Relaxed structures: Rh

Hydrostatic pressure was applied to Rh. The atoms and the lattice relaxed at each pressure.

Rh (Fm-3m), at 9 GPa, relaxed in PBEsol (Quantum ESPRESSO):
{"group": "Fm-3m", "cell": {"a": 3.748}, "sites": [["Rh", "4a", 0, 0, 0]]}
